Relaxed structures: CoNi3Si8

One point defect at a time was put into CoNi3Si8: Co-on-Si antisite (next to 4 Ni); Ni-on-Si antisite (next to 4 Ni); Ni vacancy (site 2 of 2). The perfect cell has 24 atoms. Its lattice was held, and the atoms relaxed.

A neutral Co-on-Si antisite (next to 4 Ni) in CoNi3Si8 (Pmmm), 24-atom cell, relaxed in PBEsol (VASP):
{"group": "Fmm2", "cell": {"a": 7.586, "b": 15.167, "c": 10.681}, "sites": [["Co", "4a", 0, 0, 0.6257], ["Co", "8b", 0.25, 0.25, 0.2463], ["Ni", "8c", 0, 0.1208, 0.997], ["Ni", "8c", 0, 0.1337, 0.4977], ["Ni", "8d", 0.2336, 0, 0.2598], ["Si", "4a", 0, 0, 0.1243], ["Si", "4a", 0, 0, 0.3964], ["Si", "4a", 0, 0, 0.8589], ["Si", "8c", 0, 0.2434, 0.1253], ["Si", "8c", 0, 0.2471, 0.87], ["Si", "16e", 0.2395, 0.1201, 0.6265], ["Si", "16e", 0.2487, 0.1287, 0.3741]]}

A neutral Ni-on-Si antisite (next to 4 Ni) in CoNi3Si8 (Pmmm), 24-atom cell, relaxed in PBEsol (VASP):
{"group": "Fmm2", "cell": {"a": 7.586, "b": 15.167, "c": 10.681}, "sites": [["Co", "8b", 0.25, 0.25, 0.2462], ["Ni", "4a", 0, 0, 0.6252], ["Ni", "8c", 0, 0.1208, 0.9971], ["Ni", "8c", 0, 0.1343, 0.4972], ["Ni", "8d", 0.2333, 0, 0.2604], ["Si", "4a", 0, 0, 0.1252], ["Si", "4a", 0, 0, 0.3963], ["Si", "4a", 0, 0, 0.8597], ["Si", "8c", 0, 0.2436, 0.1255], ["Si", "8c", 0, 0.2467, 0.8694], ["Si", "16e", 0.2407, 0.1205, 0.6261], ["Si", "16e", 0.2487, 0.1285, 0.3744]]}

A neutral Ni vacancy (site 2 of 2) in CoNi3Si8 (Pmmm), 24-atom cell, relaxed in PBEsol (VASP):
{"group": "Fmm2", "cell": {"a": 7.586, "b": 10.681, "c": 15.167}, "sites": [["Co", "8b", 0.25, 0.25, 0.2526], ["Ni", "4a", 0, 0, 0.1187], ["Ni", "4a", 0, 0, 0.376], ["Ni", "4a", 0, 0, 0.6275], ["Ni", "8b", 0.25, 0.25, 0.4992], ["Si", "8c", 0, 0.1211, 0.9912], ["Si", "8c", 0, 0.1223, 0.7551], ["Si", "8c", 0, 0.1256, 0.5013], ["Si", "8c", 0, 0.1258, 0.2493], ["Si", "16e", 0.2395, 0.1188, 0.874], ["Si", "16e", 0.25, 0.1272, 0.1271]]}
